Monoclinic RbLi2AgO2 from first principles

This crystal was derived from KLi2AgO2 (Cm; itself made from KTlO by substitution) by replacing K by Rb.

Structure relaxed by PBEsol in the program Quantum ESPRESSO. Also run on that structure: the hybrid HSE06@PBE (GPAW) and r2SCAN (VASP). Relaxed separately: the machine-learned potential SevenNet-0.

Computing times, on virtual CPUs of a shared server
Method | k-points | One run
PBEsol (Quantum ESPRESSO) | 8×5×8 | 99 s on 4 CPUs
r2SCAN (VASP) | 8×5×8 | not given
HSE06@PBE (GPAW) | 5×3×5 | not given
SevenNet-0 | n/a | under 1 s on 1 CPU
One run is the wall time to compute the 6-atom cell from scratch, at fixed geometry with those k-points, plus any analysis of its bands, orbitals and charges, which differs between methods.

A machine-learned potential finds that this structure, once disturbed, distorts and gains at least 127 meV per atom.

The crystal is monoclinic (Cm). Its primitive cell in POSCAR format:
RbLi2AgO2
1.0
0 3.2981 0
-2.4184 0 5.7325
6.0868 -1.6491 -0.7422
Li O Rb Ag
2 2 1 1
Direct
0.7554 0.9257 0.5109
0.3107 0.2085 0.6215
0.749 0.2171 0.4981
0.3246 0.895 0.6491
0.0491 0.1555 0.0983
0.8111 0.5981 0.6222

Band gap (eV): PBEsol gives 0.98, HSE06@PBE gives 2.29, r2SCAN gives 1.18
Formation energy (eV/atom): PBEsol gives −1.099, SevenNet-0 gives −1.110
Volume per atom (Å³): PBEsol gives 18.19, SevenNet-0 gives 19.33
Harmonic-mean electron mass (m_e): PBEsol gives 0.593, r2SCAN gives 0.625

In PBEsol the gap is direct; the valence edge is mainly O p and Ag d.

At 0 K, SevenNet-0 finds it unstable, with imaginary vibration at the zone centre (down to 125i cm⁻¹).